Zn2In4Se7S (Pm)

Zn2In4Se7S was modelled from ZnIn2S4 (R3m) by replacing 87.5% of the S by Se in an ordered pattern.

Method
The geometry is from rev-vdW-DF2 (VASP, 450 eV cutoff) under symmetry constraints. Single-point runs followed with the hybrid HSE06+D3(BJ) (VASP). Values from the machine-learned potential MACE-MPA-0+D3(BJ) follow a separate relaxation.

Computing times, on virtual CPUs of a shared Intel Xeon server
Method | k-points | One run
rev-vdW-DF2 (VASP) | 7×4×2 | 3.4 min on 16 CPUs
r2SCAN+D3(BJ) (VASP) | 7×4×2 | 9.3 min on 8 CPUs
r2SCANh (VASP) | 4×2×1 | 5.5 min on 16 CPUs
HSE06+D3(BJ) (VASP) | 4×2×1 | 7.1 min on 16 CPUs
MACE-MPA-0+D3(BJ) | n/a | under 1 s on 1 CPU
One run is the wall time to compute the 14-atom cell from scratch, at fixed geometry with those k-points, plus any analysis of its bands, orbitals and charges, which differs between methods.

The formation energy's elemental references include the S8 molecule.

Structure
data_Zn2In4Se7S
_symmetry_space_group_name_H-M 'Pm'
_symmetry_Int_Tables_number 6
_cell_length_a 7.015
_cell_length_b 4.053
_cell_length_c 13.115
_cell_angle_alpha 90
_cell_angle_beta 100.24
_cell_angle_gamma 90
loop_
_atom_site_label
_atom_site_fract_x
_atom_site_fract_y
_atom_site_fract_z
Se1 0.0943 0 0.2861
Se2 0.5951 0.5 0.2854
Se3 0.8485 0.5 0.0618
Se4 0.3581 0 0.058
Se5 0.0277 0.5 0.5816
Se6 0.5273 0 0.5814
Se7 0.9373 0 0.8105
S1 0.4343 0.5 0.8022
Zn1 0.0062 0 0.0146
Zn2 0.4976 0.5 0.9961
In1 0.2388 0 0.7054
In2 0.732 0.5 0.7048
In3 0.9596 0.5 0.3807
In4 0.4592 0 0.3793

Properties
Band gap (eV): rev-vdW-DF2 gives 0.00, HSE06+D3(BJ) gives 0.48
Formation energy (eV/atom): rev-vdW-DF2 gives −0.519, MACE-MPA-0+D3(BJ) gives −0.537
Volume per atom (Å³): rev-vdW-DF2 gives 26.21, MACE-MPA-0+D3(BJ) gives 26.18

It has no band gap in rev-vdW-DF2.

Stability
At 0 K, MACE-MPA-0+D3(BJ) finds it unstable against strain.